Relaxed structures: BiSbSe2Te

In BiSbSe2Te, a fraction x of the Se atoms was replaced by S. Every composition used one cell of 10 atoms with 4 of these sites, and the atoms and the lattice relaxed.

BiSbSe2Te (Cm), relaxed in PBE+D3(BJ) (VASP):
{"group": "Cm", "cell": {"a": 7.223, "b": 4.168, "c": 9.914, "beta": 104.0}, "sites": [["Bi", "2a", 0.0952, 0.5, 0.7844], ["Sb", "2a", 0.4052, 0, 0.2167], ["Se", "2a", 0.2079, 0, 0.6214], ["Se", "2a", 0.2892, 0.5, 0.37], ["Te", "2a", 0.0024, 0, 0.0074]]}

Bi2Sb2Se3STe2 (Pm), relaxed in PBE+D3(BJ) (VASP):
{"group": "Pm", "cell": {"a": 7.18, "b": 4.144, "c": 9.869, "beta": 103.92}, "sites": [["Bi", "1a", 0.597, 0, 0.7843], ["Bi", "1b", 0.0938, 0.5, 0.7836], ["S", "1a", 0.7817, 0, 0.356], ["Sb", "1a", 0.4134, 0, 0.2225], ["Sb", "1b", 0.9005, 0.5, 0.219], ["Se", "1a", 0.2058, 0, 0.6201], ["Se", "1b", 0.2924, 0.5, 0.3747], ["Se", "1b", 0.7091, 0.5, 0.6189], ["Te", "1a", 0.0036, 0, 0.0127], ["Te", "1b", 0.5028, 0.5, 0.0082]]}

BiSbSeSTe (Cm), relaxed in PBE+D3(BJ) (VASP):
{"group": "Cm", "cell": {"a": 7.135, "b": 4.119, "c": 9.805, "beta": 103.99}, "sites": [["Bi", "2a", 0.0947, 0.5, 0.7829], ["S", "2a", 0.2864, 0.5, 0.3617], ["Sb", "2a", 0.4085, 0, 0.2254], ["Se", "2a", 0.206, 0, 0.6164], ["Te", "2a", 0.0044, 0, 0.0137]]}

Bi2Sb2SeS3Te2 (Pm), relaxed in PBE+D3(BJ) (VASP):
{"group": "Pm", "cell": {"a": 7.101, "b": 4.099, "c": 9.762, "beta": 103.96}, "sites": [["Bi", "1a", 0.5893, 0, 0.7782], ["Bi", "1b", 0.0974, 0.5, 0.7804], ["S", "1a", 0.2116, 0, 0.6304], ["S", "1a", 0.7899, 0, 0.363], ["S", "1b", 0.284, 0.5, 0.3632], ["Sb", "1a", 0.4062, 0, 0.2245], ["Sb", "1b", 0.9101, 0.5, 0.2265], ["Se", "1b", 0.7042, 0.5, 0.6121], ["Te", "1a", 0.0033, 0, 0.0093], ["Te", "1b", 0.5041, 0.5, 0.0124]]}

BiSbS2Te (Cm), relaxed in PBE+D3(BJ) (VASP):
{"group": "Cm", "cell": {"a": 7.065, "b": 4.079, "c": 9.697, "beta": 104.02}, "sites": [["Bi", "2a", 0.408, 0, 0.2249], ["S", "2a", 0.2122, 0, 0.6345], ["S", "2a", 0.2912, 0.5, 0.3749], ["Sb", "2a", 0.0912, 0.5, 0.7737], ["Te", "2a", 0.4974, 0.5, 0.992]]}
